Relaxed structures: ZrTi2S6

The amount of Br in ZrTi2S6 was varied, by putting it in place of one S atom (site 2 of 3) in cells of 36 and 9 atoms. In each cell the atoms and the lattice relaxed.

Br substituting for S (site 2 of 3) in ZrTi2S6 (P-3m1), 4.17% Br, relaxed in rev-vdW-DF2 (VASP):
36
Lattice="3.481 -6.0289 -0.0013 3.4807 6.0287 0.0011 -0.0006 0.0037 17.2764" pbc="T T T"
Zr 1.74 -3.013 0.036
Zr 5.221 -2.967 0.087
Zr 3.52 -0.022 0.085
Zr 6.922 -0.021 0.085
S 3.491 -4.026 1.584
S 1.741 -0.991 1.584
S 5.221 -1.003 1.638
S 3.471 2.005 1.586
S 3.493 -1.997 4.412
S 1.726 1.006 4.415
S 5.225 1.004 4.42
S 3.487 4 4.412
Ti 3.517 -5.958 5.806
Ti 3.512 -0.072 5.81
Ti 1.749 3.013 5.809
Ti 5.149 3.012 5.805
S 3.492 -4.033 7.198
S 1.744 -1.006 7.192
S 5.208 -1.01 7.196
S 3.488 2.027 7.199
S 3.485 -2.006 10.025
S 1.744 0.986 10.024
S 5.234 1.012 10.016
S 3.46 4.023 10.019
Ti 3.479 -6.022 11.413
Ti 3.396 -0.004 11.414
Ti 5.259 2.945 11.387
Ti 1.784 3.089 11.418
S 3.451 -4.02 12.802
S 1.746 -1 12.804
S 5.233 -1.019 12.816
S 3.49 2.015 12.795
Br 1.74 1.011 15.536
S 3.494 -1.996 15.781
S 5.221 0.996 15.781
S 3.466 4.031 15.782

Br substituting for S (site 2 of 3) in ZrTi2S6 (P-3m1), 16.7% Br, spin-polarized, relaxed in rev-vdW-DF2 (VASP):
9
Lattice="1.7319 -2.9997 0 1.7319 2.9997 0 0 0 17.5516" pbc="T T T"
Zr 0 0 0.231
S 1.732 -1 1.747
S 1.732 1 4.529
Ti 0 0 5.93
S 1.732 -1 7.319
S 1.732 1 10.128
Ti 0 0 11.511
S 1.732 -1 12.926
Br 1.732 1 15.885
